Relaxed structures: Ga4AlAsPSb3

The As and P atoms of Ga4AlAsPSb3 were arranged in different patterns on the sites that they share. All patterns used one cell of 20 atoms with 4 of these sites, and the atoms and the lattice relaxed.

Ga4AlAsPSb3 (P1), P1 order with 80% unlike pairs, relaxed in PBE:
20
Lattice="-6.9886 2.1154 0.0087 -0.0004 8.4603 -0.0003 -1.8945 -2.1147 -9.0044" pbc="T T T"
Sb -6.367 0.021 -8.562
Sb -6.334 4.211 -8.545
Ga -5.777 6.359 -7.095
Ga -5.803 2.103 -7.018
Sb -3.154 2.108 -6.639
Sb -3.146 6.354 -6.617
Ga -2.34 0.011 -5.234
Ga -2.462 4.22 -5.202
P -6.916 2.125 -4.893
As -6.945 6.338 -4.898
Ga -6.247 8.51 -3.754
Ga -6.211 4.183 -3.723
P -3.833 4.22 -3.192
As -3.801 8.47 -3.179
Al -3.282 2.179 -1.973
Al -3.304 6.28 -1.983
Sb -0.662 2.118 -1.466
Sb -0.678 6.343 -1.489
Ga -0.051 4.241 -0.009
Ga -0.094 8.449 0

Ga4AlAsPSb3 (P1), P1 order with 60% unlike pairs, relaxed in PBE:
20
Lattice="-6.9878 2.1161 0.0081 0.0023 8.4609 0.0002 -1.8961 -2.1147 -9.006" pbc="T T T"
Ga -1.967 2.054 -8.999
Sb -6.366 -0.067 -8.561
Sb -6.356 4.17 -8.559
Ga -5.789 2.054 -7.087
Ga -5.813 6.278 -7.036
Sb -3.16 2.067 -6.632
Sb -3.162 6.265 -6.637
Ga -2.428 -0.062 -5.258
Ga -2.395 4.163 -5.192
As -6.935 2.059 -4.894
P -6.946 6.272 -4.906
Ga -6.268 8.338 -3.754
Ga -6.207 4.222 -3.733
P -3.82 4.178 -3.197
As -3.83 8.387 -3.184
Al -3.309 2.106 -1.99
Al -3.294 6.228 -1.977
Sb -0.679 2.07 -1.482
Sb -0.679 6.261 -1.481
Ga -0.09 8.393 -0.026

Ga4AlAsPSb3 (P1), relaxed in PBE:
20
Lattice="-6.9882 2.1166 0.008 0.0014 8.4601 0.0003 -1.8961 -2.1144 -9.0076" pbc="T T T"
Sb -6.363 -0.064 -8.523
Sb -6.363 4.166 -8.522
Ga -5.809 2.051 -7.02
Ga -5.808 6.281 -7.02
Sb -3.154 2.051 -6.646
Sb -3.153 6.281 -6.646
Ga -2.359 -0.065 -5.26
Ga -2.358 4.165 -5.26
P -6.945 2.052 -4.909
P -6.944 6.282 -4.909
Ga -6.288 4.166 -3.782
Ga -6.287 8.396 -3.782
As -3.834 4.166 -3.207
As -3.833 8.396 -3.207
Al -3.304 2.051 -1.943
Al -3.303 6.281 -1.943
Sb -0.677 2.05 -1.49
Sb -0.676 6.28 -1.489
Ga -0.075 4.165 -0.019
Ga -0.075 8.395 -0.019
